MgAg2SiSe4 (I-42m)

MgAg2SiSe4 was derived from MgCu2SiSe4 (I-42m) by replacing Cu by Ag.

HSE06: hybrid DFT (our DFT code), gave the structure
r2SCAN: meta-GGA DFT (our DFT code), relaxed for itself
PET-OMat-S: machine-learned potential, relaxed for itself
HISS: hybrid DFT (our DFT code), relaxed for itself

Computing times, on virtual CPUs of a shared Intel Xeon server
Method | k-points | One run
HSE06 (our DFT code) | 6×6×6 | 2.2 min on 6 CPUs
r2SCAN (our DFT code) | 6×6×6 | 2.6 min on 1 CPU
HISS (our DFT code) | 3×3×3 | 2.3 min on 1 CPU
PET-OMat-S | n/a | under 1 s on 1 CPU
One run is the wall time to compute the 8-atom cell from scratch, at fixed geometry with those k-points, plus any analysis of its bands, orbitals and charges, which differs between methods. Semilocal runs correct the energies, forces and stresses of HISS (our DFT code) for a coarse k-mesh, and a single run's time leaves them out.

HISS is a doubly range-separated hybrid on PBE, with exact exchange only at middle range.

data_MgAg2SiSe4
_symmetry_space_group_name_H-M 'I-42m'
_symmetry_Int_Tables_number 121
_cell_length_a 5.781
_cell_length_b 5.781
_cell_length_c 12.149
_cell_angle_alpha 90
_cell_angle_beta 90
_cell_angle_gamma 90
loop_
_atom_site_label
_atom_site_fract_x
_atom_site_fract_y
_atom_site_fract_z
Mg1 0 0 0
Si1 0 0 0.5
Ag1 0 0.5 0.25
Se1 0.2743 0.2743 0.1114

Mg has 4 Se at 2.62 Å; Si has 4 Se at 2.29 Å; Ag has 4 Se at 2.66 Å.

At 0 K, HSE06 finds no imaginary vibration at the zone centre.

Band gap (eV): HSE06 gives 1.78, r2SCAN gives 1.24, HISS gives 2.28
Formation energy (eV/atom): HSE06 gives −0.625, r2SCAN gives −0.602, PET-OMat-S gives −0.506
Volume per atom (Å³): HSE06 gives 25.38, r2SCAN gives 25.18, PET-OMat-S gives 25.82, HISS gives 25.13
Bulk modulus (GPa): PET-OMat-S gives 48, HISS gives 54
Harmonic-mean electron mass (m_e): r2SCAN gives 0.166, HISS gives 0.191
Harmonic-mean hole mass (m_e): HISS gives 0.82
Shear modulus (GPa): PET-OMat-S gives 15, HISS gives 17
Debye temperature from elasticity (K): PET-OMat-S gives 201, HISS gives 216

Local-orbital LDA in the program CP2K disagrees on the band gap, giving 0.59 eV.